Computed properties of TaNbP2 (Pmc21)

This crystal was derived from TaNbN2 (Pmc21; itself made from TaN by substitution) by replacing N by P.

Method
VASP relaxed the cell in PBE, with PBE PAW potentials (P, Nb_sv, Ta_pv), a 520 eV cutoff, Gaussian smearing of 0.1 eV. A copy was also relaxed with the machine-learned potential PET-OMat-S.

Computing times, on virtual CPUs of a shared server
Method | k-points | One run
PBE (VASP) | 10×6×6 | 4.4 min on 1 CPU
r2SCAN (VASP) | 10×6×6 | 5.5 min on 2 CPUs
PET-OMat-S | n/a | under 1 s on 1 CPU
One run is the wall time to compute the 8-atom cell from scratch, at fixed geometry with those k-points, plus any analysis of its bands, orbitals and charges, which differs between methods.

A machine-learned potential finds that this structure, once disturbed, distorts and gains at least 190 meV per atom. The density of states is a broadened average over interpolated bands, and can be 20% or more from the value at the Fermi level itself. The formation energy's elemental references include orthorhombic P.

Structure
The crystal is orthorhombic, Pmc21 (No. 26), with a = 3.424 Å, b = 6.519 Å, c = 6.584 Å. Its sites are P 2a (0, 0.715, 0.186), 2b (1/2, 0.082, 0.073); Nb 2b (1/2, 0.276, 0.423); Ta 2a (0, 0.348, 0.048).

Properties
Property | Method and value
Formation energy (eV/atom) | PBE gives −0.247, PET-OMat-S gives −0.223
Volume per atom (Å³) | PBE gives 18.37, PET-OMat-S gives 18.54
Density of states at E_F (states/eV per atom) | PBE gives 0.43

It has no band gap in PBE, and the states at the Fermi level are mainly Nb d and Ta d.

Stability
At 0 K, PET-OMat-S finds a vibration that is very soft or unstable.